Relaxed structures: Ba3HfTi2O9

A uniaxial stress strained Ba3HfTi2O9 along [001]. Positive strain is tensile. Indices refer to the conventional cell of the ordered crystal (Amm2). On the cubic axes of the simpler crystal in which Ti and Hf aren't told apart, [001] is of the type <110>. The atoms and the rest of the lattice relaxed, so that the only stress is the imposed one.

Ba3HfTi2O9 (Amm2), -2.4% uniaxial strain along [001], relaxed in r2SCAN (VASP):
{"group": "Amm2", "cell": {"a": 12.131, "b": 5.81, "c": 5.691}, "sites": [["Ba", "2a", 0, 0, 0.0028], ["Ba", "4c", 0.3265, 0, 0.9986], ["Hf", "2b", 0.5, 0, 0.4945], ["O", "2a", 0, 0, 0.4858], ["O", "4c", 0.3255, 0, 0.4884], ["O", "4e", 0.5, 0.2496, 0.7439], ["O", "8f", 0.1636, 0.2428, 0.7337], ["Ti", "4c", 0.1634, 0, 0.5168]]}

Ba3HfTi2O9 (Amm2), -2.4% uniaxial strain along [001], relaxed in PBEsol (VASP):
{"group": "Amm2", "cell": {"a": 12.057, "b": 5.78, "c": 5.655}, "sites": [["Ba", "2a", 0, 0, 0.0031], ["Ba", "4c", 0.3261, 0, 0.9988], ["Hf", "2b", 0.5, 0, 0.4944], ["O", "2a", 0, 0, 0.4852], ["O", "4c", 0.3253, 0, 0.4877], ["O", "4e", 0.5, 0.2498, 0.7436], ["O", "8f", 0.1635, 0.2438, 0.7345], ["Ti", "4c", 0.1633, 0, 0.5163]]}

Ba3HfTi2O9 (Amm2), -1.2% uniaxial strain along [001], relaxed in r2SCAN (VASP):
{"group": "Amm2", "cell": {"a": 12.088, "b": 5.805, "c": 5.761}, "sites": [["Ba", "2a", 0, 0, 0.0045], ["Ba", "4c", 0.3266, 0, 0.9995], ["Hf", "2b", 0.5, 0, 0.4943], ["O", "2a", 0, 0, 0.4843], ["O", "4c", 0.3255, 0, 0.4872], ["O", "4e", 0.5, 0.2496, 0.7435], ["O", "8f", 0.1636, 0.242, 0.7327], ["Ti", "4c", 0.1634, 0, 0.5194]]}

Ba3HfTi2O9 (Amm2), -1.2% uniaxial strain along [001], relaxed in PBEsol (VASP):
{"group": "Amm2", "cell": {"a": 12.017, "b": 5.771, "c": 5.725}, "sites": [["Ba", "2a", 0, 0, 0.0049], ["Ba", "4c", 0.3263, 0, 0.9997], ["Hf", "2b", 0.5, 0, 0.4943], ["O", "2a", 0, 0, 0.4834], ["O", "4c", 0.3253, 0, 0.4864], ["O", "4e", 0.5, 0.2497, 0.7433], ["O", "8f", 0.1635, 0.243, 0.7335], ["Ti", "4c", 0.1632, 0, 0.5189]]}

Ba3HfTi2O9 (Amm2), +1.2% uniaxial strain along [001], relaxed in r2SCAN (VASP):
{"group": "Amm2", "cell": {"a": 12.002, "b": 5.798, "c": 5.9}, "sites": [["Ba", "2a", 0, 0, 0.0084], ["Ba", "4c", 0.3269, 0, 0.0016], ["Hf", "2b", 0.5, 0, 0.4942], ["O", "2a", 0, 0, 0.4811], ["O", "4c", 0.3255, 0, 0.4847], ["O", "4e", 0.5, 0.2496, 0.7425], ["O", "8f", 0.1636, 0.2406, 0.7308], ["Ti", "4c", 0.1632, 0, 0.5245]]}

Ba3HfTi2O9 (Amm2), +1.2% uniaxial strain along [001], relaxed in PBEsol (VASP):
{"group": "Amm2", "cell": {"a": 11.934, "b": 5.76, "c": 5.864}, "sites": [["Ba", "2a", 0, 0, 0.0091], ["Ba", "4c", 0.3265, 0, 0.0022], ["Hf", "2b", 0.5, 0, 0.4942], ["O", "2a", 0, 0, 0.4798], ["O", "4c", 0.3251, 0, 0.4834], ["O", "4e", 0.5, 0.2497, 0.7424], ["O", "8f", 0.1635, 0.2416, 0.7316], ["Ti", "4c", 0.1631, 0, 0.524]]}

Ba3HfTi2O9 (Amm2), +2.4% uniaxial strain along [001], relaxed in r2SCAN (VASP):
{"group": "Amm2", "cell": {"a": 11.96, "b": 5.797, "c": 5.97}, "sites": [["Ba", "2a", 0, 0, 0.0104], ["Ba", "4c", 0.3271, 0, 0.003], ["Hf", "2b", 0.5, 0, 0.4945], ["O", "2a", 0, 0, 0.4794], ["O", "4c", 0.3254, 0, 0.4833], ["O", "4e", 0.5, 0.2495, 0.7421], ["O", "8f", 0.1636, 0.2398, 0.7297], ["Ti", "4c", 0.1631, 0, 0.5267]]}

Ba3HfTi2O9 (Amm2), +2.4% uniaxial strain along [001], relaxed in PBEsol (VASP):
{"group": "Amm2", "cell": {"a": 11.895, "b": 5.757, "c": 5.933}, "sites": [["Ba", "2a", 0, 0, 0.0114], ["Ba", "4c", 0.3267, 0, 0.0037], ["Hf", "2b", 0.5, 0, 0.4942], ["O", "2a", 0, 0, 0.4781], ["O", "4c", 0.325, 0, 0.4818], ["O", "4e", 0.5, 0.2497, 0.7417], ["O", "8f", 0.1634, 0.2409, 0.7306], ["Ti", "4c", 0.163, 0, 0.5264]]}

Ba3HfTi2O9 (Amm2), +2.4% uniaxial strain along [001], other dimensions held, relaxed in r2SCAN (VASP):
{"group": "Amm2", "cell": {"a": 12.045, "b": 5.801, "c": 5.97}, "sites": [["Ba", "2a", 0, 0, 0.0104], ["Ba", "4c", 0.3271, 0, 0.003], ["Hf", "2b", 0.5, 0, 0.4945], ["O", "2a", 0, 0, 0.4804], ["O", "4c", 0.3256, 0, 0.4842], ["O", "4e", 0.5, 0.2497, 0.7422], ["O", "8f", 0.1636, 0.2399, 0.729], ["Ti", "4c", 0.1632, 0, 0.5266]]}

Ba3HfTi2O9 (Amm2), +2.4% uniaxial strain along [001], other dimensions held, relaxed in PBEsol (VASP):
{"group": "Amm2", "cell": {"a": 11.975, "b": 5.765, "c": 5.933}, "sites": [["Ba", "2a", 0, 0, 0.0115], ["Ba", "4c", 0.3267, 0, 0.0038], ["Hf", "2b", 0.5, 0, 0.4943], ["O", "2a", 0, 0, 0.4791], ["O", "4c", 0.3252, 0, 0.4827], ["O", "4e", 0.5, 0.2499, 0.7418], ["O", "8f", 0.1635, 0.2409, 0.7298], ["Ti", "4c", 0.163, 0, 0.5263]]}
